Magnetic moments of HfTaMn4 (P63/mmc)

The starting structure is that of HfMn2 (P63/mmc), with the Hf on one of its sites replaced by Ta.

Method
VASP relaxed the atoms and the lattice in PBE, with PBE PAW potentials (Mn_pv, Hf_pv, Ta_pv), a 520 eV cutoff, Gaussian smearing of 0.1 eV and 6×6×2 k-points along the computed cell's own vectors. The spins are collinear and spin–orbit coupling is left out, so no moment has an orbital part. An atom's moment is the part within a sphere round it, so the atoms' moments needn't add up to the cell's.

Computing times, on virtual CPUs of a shared server
Method | k-points | Work | Runs | Total CPU time
PBE (VASP) | 6×6×2 | 1 cell of 24 atoms, relaxed | 2 | 4 h
A total includes any relaxation, mostly from another method's geometry, and further runs for band edges, spin states, other properties or references, whose cells and meshes can differ.

The PBE formation energy is against the pure elements, each relaxed by the same method, and has no fitted corrections. In a test on known compounds, such values lay typically 0.05 eV per atom from measured enthalpies, and over 0.18 in one case of ten. It doesn't show whether the crystal is stable against other compounds.

Structure
The crystal is hexagonal (P63/mmc). Its 24-atom cell in extended XYZ format, in Å:
24
Lattice="4.8407 0 0 -2.4204 4.1922 0 0 0 15.9694" pbc="T T T"
Mn 0 2.795 5.968
Mn 2.42 1.397 10.001
Mn 2.42 1.397 13.953
Mn 0 2.795 2.017
Mn -1.21 2.096 7.985
Mn 1.21 2.096 7.985
Mn 2.42 0 7.985
Mn -1.21 2.096 0
Mn 1.21 2.096 0
Mn 2.42 0 0
Mn 1.242 3.512 3.992
Mn -1.242 3.512 3.992
Mn 0 1.361 3.992
Mn 1.179 0.68 11.977
Mn 3.662 0.68 11.977
Mn 2.42 2.831 11.977
Hf 0 0 6.486
Hf 0 0 9.483
Hf 0 0 14.471
Hf 0 0 1.498
Ta 0 2.795 10.492
Ta 2.42 1.397 5.477
Ta 2.42 1.397 2.508
Ta 0 2.795 13.462

Spin moments in μB, in the same order of atoms:
PBE: −0.04 −0.04 −0.04 −0.04 0.02 0.02 0.02 0.02 0.02 0.02 0.03 0.03 0.03 0.03 0.03 0.03 0.00 0.00 0.00 0.00 0.00 0.00 0.00 0.00

Results
Net spin moment of the 24-atom cell: PBE gives 0.09 μB
Formation energy: PBE gives −0.208 eV/atom
Volume: PBE gives 13.50 Å³ per atom

In PBE the state given has no atom with a moment of 0.1 μB or more, and no gap or one of under 0.1 eV. Its spins started with sizes of 4 μB on Mn. The crystal was relaxed from a start with parallel spins. No antiparallel start was tried, and one might keep its moments. The relaxation kept the symmetry of the atoms and their starting spins. Any distortions of under 0.02 Å were then averaged out.